Relaxed structures: TiIrO4

Films of TiIrO4 with (010) faces were cut to different thicknesses. Each has the bulk's composition, and bare surfaces. Indices refer to the conventional cell of the ordered crystal (P21/c). On the tetragonal axes of the simpler crystal in which Ti and Ir aren't told apart, (010) is of the type {100}. The in-plane lattice was held at the bulk's, and all atoms relaxed.

TiIrO4 (P21/c), relaxed in PBEsol (Quantum ESPRESSO):
{"group": "P2_1/c", "cell": {"a": 5.525, "b": 4.614, "c": 5.457, "beta": 114.82}, "sites": [["Ir", "2d", 0.5, 0, 0.5], ["O", "4e", 0.1448, 0.7041, 0.8415], ["O", "4e", 0.3477, 0.2003, 0.1445], ["Ti", "2a", 0, 0, 0]]}

The (010) surface of TiIrO4 (P21/c), 4.6 Å film, relaxed in PBEsol (Quantum ESPRESSO):
12
Lattice="5.4563 -0.0008 0 -2.3177 5.0152 0 0 0 17.1967" pbc="T T F"
O 1.772 4.141 6.426
O 0.071 1.737 6.518
Ti 5.182 0.203 7.404
Ir 1.536 2.565 7.535
O 3.293 3.192 8.152
O 1.448 0.698 8.339
O 4.176 0.698 8.858
O 0.565 3.192 9.045
Ir 4.264 2.565 9.661
Ti 2.454 0.203 9.793
O 2.8 1.736 10.679
O -0.956 4.141 10.771

The (010) surface of TiIrO4 (P21/c), 6.9 Å film, relaxed in PBEsol (Quantum ESPRESSO):
18
Lattice="5.4563 -0.0008 0 -2.3177 5.0152 0 0 0 19.5064" pbc="T T F"
O 0.314 1.612 6.415
O 1.943 4.071 6.421
Ti 5.343 0.152 7.399
Ir 1.639 2.505 7.535
O 3.284 3.262 8.286
O 1.556 0.632 8.379
O 4.215 0.775 8.748
O 0.5 3.198 8.879
Ti 2.728 0 9.753
Ir -1.159 2.508 9.753
O 2.639 1.816 10.627
O -1.076 4.239 10.758
O 1.582 4.382 11.127
O -0.145 1.752 11.22
Ir 1.5 2.509 11.971
Ti -2.205 4.863 12.107
O 1.195 0.943 13.085
O 2.825 3.403 13.092

The (010) surface of TiIrO4 (P21/c), 9.2 Å film, relaxed in PBEsol (Quantum ESPRESSO):
24
Lattice="5.4563 -0.0008 0 -2.3177 5.0152 0 0 0 21.8161" pbc="T T F"
O 0.296 1.63 6.404
O 1.878 4.117 6.433
Ti 5.239 0.192 7.421
Ir 1.595 2.519 7.531
O 3.216 3.278 8.308
O 1.471 0.656 8.37
O 4.144 0.816 8.778
O 0.429 3.272 8.79
Ir -1.158 2.547 9.743
Ti 0.203 5.012 9.757
O 2.685 1.764 10.631
O -1.166 4.284 10.785
O 1.562 4.283 11.031
O -0.043 1.764 11.185
Ir 1.57 2.546 12.073
Ti 2.931 5.011 12.059
O 1.416 0.816 13.038
O 3.157 3.272 13.026
O 4.199 0.656 13.447
O 0.488 3.278 13.508
Ir -1.134 2.519 14.285
Ti 2.511 0.192 14.395
O 3.024 1.629 15.412
O -0.85 4.118 15.383
